Zr2TeSe (Pmc21)

This crystal was modelled from ZrTe (Pnma) by replacing 50% of the Te by Se in an ordered pattern.

Method
Our DFT code relaxed the cell in PBEsol, with our DFT code's soft PAW datasets, plane waves to 420 eV, Gaussian smearing of 0.1 eV. A copy was also relaxed with the hybrid HSE06 (our DFT code), the machine-learned potential SevenNet-0 and mBEEF (VASP).

Computing times, on virtual CPUs of a shared AMD EPYC server
Method | k-points | One run
PBEsol (our DFT code) | 5×10×5 | 56 s on 1 CPU
mBEEF (VASP) | 5×10×5 | not given
r2SCAN (our DFT code) | 5×10×5 | 56 s on 1 CPU
HSE06 (our DFT code) | 4×8×4 | 1.7 min on 4 CPUs
SevenNet-0 | n/a | under 1 s on 1 CPU
One run is the wall time to compute the 8-atom cell from scratch, at fixed geometry with those k-points, plus any analysis of its bands, orbitals and charges, which differs between methods.

HSE06 tends to make a metal's bands too wide and its moments too large, so a GGA is often nearer to measurement. mBEEF is a meta-GGA that was fitted to molecules, solids and adsorption together. The density of states is a broadened average over interpolated bands, and can be 20% or more from the value at the Fermi level itself.

Structure
The crystal is orthorhombic (Pmc21). Its primitive cell in extended XYZ format, in Å:
8
Lattice="7.1612 0 0 0 3.6293 0 0 0 6.7616" pbc="T T T"
Zr 0.078 0.907 1.331
Zr 7.145 2.722 5.487
Zr 3.564 2.722 4.656
Zr 3.659 0.907 2.05
Te 1.499 0.907 3.862
Te 5.079 0.907 6.281
Se 5.601 2.722 2.854
Se 2.021 2.722 0.527

Stability
At 0 K, PBEsol finds no imaginary vibration at the zone centre.

Properties
Property | PBEsol | HSE06 | SevenNet-0 | mBEEF
Formation energy (eV/atom) | −1.114 | −1.203 | −0.980 | −1.099
Volume per atom (Å³) | 21.97 | 22.44 | 23.42 | 22.56
Bulk modulus (GPa) | 104 | 98 | 90 | n/a
Density of states within 0.4 eV of E_F (states/eV per atom) | 0.44 | 0.31 | n/a | 0.40
Shear modulus (GPa) | 49 | 53 | 36 | n/a
Debye temperature from elasticity (K) | 306 | 318 | 266 | n/a

It has no band gap in PBEsol, and the states at the Fermi level are mainly Zr d. It has none in HSE06 either.